Relaxed structures: TaNbCo4

Biaxial strain was applied to TaNbCo4 in the (0001) plane. Positive strain is tensile. The atoms and the rest of the lattice relaxed, so that the only stress is the imposed one.

TaNbCo4 (P-6m2), -1.6% biaxial strain in the (0001) plane, relaxed in PBE (VASP):
{"group": "P-6m2", "cell": {"a": 4.69, "c": 7.827}, "sites": [["Co", "2i", "2/3", "1/3", 0.2497], ["Co", "3j", 0.0022, 0.5011, 0], ["Co", "3k", 0.3319, 0.1659, 0.5], ["Nb", "2g", 0, 0, 0.1829], ["Ta", "2h", "1/3", "2/3", 0.3167]]}

TaNbCo4 (P-6m2), -0.8% biaxial strain in the (0001) plane, spin-polarized, relaxed in PBE (VASP):
{"group": "P-6m2", "cell": {"a": 4.728, "c": 7.777}, "sites": [["Co", "2i", "2/3", "1/3", 0.2498], ["Co", "3j", 0.0032, 0.5016, 0], ["Co", "3k", 0.3308, 0.1654, 0.5], ["Nb", "2g", 0, 0, 0.1841], ["Ta", "2h", "1/3", "2/3", 0.315]]}

TaNbCo4 (P-6m2), +0.8% biaxial strain in the (0001) plane, spin-polarized, relaxed in PBE (VASP):
{"group": "P-6m2", "cell": {"a": 4.805, "c": 7.683}, "sites": [["Co", "2i", "2/3", "1/3", 0.2499], ["Co", "3j", 0.0052, 0.5026, 0], ["Co", "3k", 0.3288, 0.1644, 0.5], ["Nb", "2g", 0, 0, 0.1859], ["Ta", "2h", "1/3", "2/3", 0.3128]]}

TaNbCo4 (P-6m2), +1.6% biaxial strain in the (0001) plane, spin-polarized, relaxed in PBE (VASP):
{"group": "P-6m2", "cell": {"a": 4.843, "c": 7.638}, "sites": [["Co", "2i", "2/3", "1/3", 0.25], ["Co", "3j", 0.0059, 0.5029, 0], ["Co", "3k", 0.3281, 0.1641, 0.5], ["Nb", "2g", 0, 0, 0.1865], ["Ta", "2h", "1/3", "2/3", 0.3119]]}

TaNbCo4 (P-6m2), +1.6% biaxial strain in the (0001) plane, other dimensions held, spin-polarized, relaxed in PBE (VASP):
{"group": "P-6m2", "cell": {"a": 4.843, "c": 7.729}, "sites": [["Co", "2i", "2/3", "1/3", 0.2499], ["Co", "3j", 0.0054, 0.5027, 0], ["Co", "3k", 0.3286, 0.1643, 0.5], ["Nb", "2g", 0, 0, 0.1864], ["Ta", "2h", "1/3", "2/3", 0.3123]]}
